Relaxed structures: CaS

In CaS, one S atom in 16 was replaced by P, As or Se. All runs used one cell of 32 atoms, in which the atoms and the lattice relaxed.

P substituting for S in CaS (F-43m), 1 in 16, spin-polarized, relaxed in PBE (VASP):
{"group": "I-43m", "cell": {"a": 12.647}, "sites": [["Ca", "8c", 0.1293, 0.1293, 0.8707], ["Ca", "24g", 0.1241, 0.1241, 0.3745], ["P", "2a", 0, 0, 0], ["S", "6b", 0, 0, 0.5], ["S", "24g", 0.0001, 0.2516, 0.7484]]}

As substituting for S in CaS (F-43m), 1 in 16, spin-polarized, relaxed in PBE (VASP):
{"group": "I-43m", "cell": {"a": 12.668}, "sites": [["As", "2a", 0, 0, 0], ["Ca", "8c", 0.1323, 0.1323, 0.8677], ["Ca", "24g", 0.1235, 0.1235, 0.3743], ["S", "6b", 0, 0, 0.5], ["S", "24g", 0.0001, 0.2525, 0.7475]]}

Se substituting for S in CaS (F-43m), 1 in 16, relaxed in PBE (VASP):
{"group": "I-43m", "cell": {"a": 12.65}, "sites": [["Ca", "8c", 0.1295, 0.1295, 0.8705], ["Ca", "24g", 0.1242, 0.1242, 0.3747], ["S", "6b", 0, 0, 0.5], ["S", "24g", 0, 0.2515, 0.2515], ["Se", "2a", 0, 0, 0]]}
